Relaxed structures: Al3NO3

One point defect at a time was put into Al3NO3: O vacancy; O interstitial. The perfect cell has 28 atoms. Its lattice was held, and the atoms relaxed.

Al3NO3 (R-3m), relaxed in PBE (VASP):
{"group": "R-3m", "cell": {"a": 5.669, "c": 14.092}, "sites": [["Al", "3b", 0, 0, 0.5], ["Al", "6c", 0, 0, 0.1332], ["Al", "9e", 0, 0.5, 0], ["N", "6c", 0, 0, 0.263], ["O", "18h", 0.0169, 0.5085, 0.249]]}

A neutral O vacancy in Al3NO3 (R-3m), 28-atom cell, relaxed in PBE (VASP):
27
Lattice="-5.6688 0 0 2.8344 -4.9093 0 2.8344 -1.6364 9.395" pbc="T T T"
Al -1.417 -2.455 0
N 0.001 -3.274 0.993
O -2.837 -3.187 1.193
O -4.186 -0.856 1.189
O -1.493 -0.859 1.193
Al 2.826 -4.904 1.875
Al -2.843 -1.632 2.348
Al -0.001 -3.272 2.827
O -0.015 -4.992 3.514
O -1.496 -2.409 3.514
O 1.481 -2.4 3.514
N 2.81 -4.895 3.717
Al 4.237 -5.719 4.707
Al -2.827 -3.267 4.703
Al -1.419 -0.828 4.703
N -2.847 -1.629 5.695
O -1.501 -4.128 5.88
O -0.01 -1.545 5.88
Al 0.11 -3.336 6.536
Al 2.833 -4.909 7.041
Al -2.83 -1.639 7.524
O 1.489 -5.686 8.21
O 4.181 -5.687 8.206
O 2.835 -3.356 8.21
N 0.005 -3.276 8.395
Al -1.414 -4.093 9.387
Al 0.003 -1.638 9.387

A neutral O interstitial in Al3NO3 (R-3m), 28-atom cell, relaxed in PBE (VASP):
29
Lattice="-5.6688 0 0 2.8344 -4.9093 0 2.8344 -1.6364 9.395" pbc="T T T"
N 0.047 -3.286 0.631
O -2.855 -3.188 1.137
O -1.488 -0.822 1.137
O -4.141 -0.868 1.171
Al 2.874 -4.918 1.878
O -0.498 -2.971 1.866
Al -2.734 -1.68 2.337
Al 0.032 -3.277 3.397
O 0.042 -5.044 3.588
O 1.567 -2.402 3.588
N 2.846 -4.902 3.72
O -1.514 -2.385 3.758
Al -1.402 -5.722 4.71
Al 1.41 -5.724 4.759
Al -2.829 -3.247 4.759
N -2.868 -1.603 5.736
O -1.481 -4.115 5.878
O 1.47 -4.107 5.858
O 0.001 -1.548 5.878
Al -0.006 -3.255 6.558
Al 2.844 -4.901 7.039
Al -2.853 -1.612 7.507
O 1.469 -5.688 8.112
O 4.175 -5.669 8.149
O 2.838 -3.317 8.112
N 0.014 -3.267 8.347
Al -1.354 -4.061 9.324
Al 1.415 -4.076 9.27
Al 0.017 -1.685 9.324
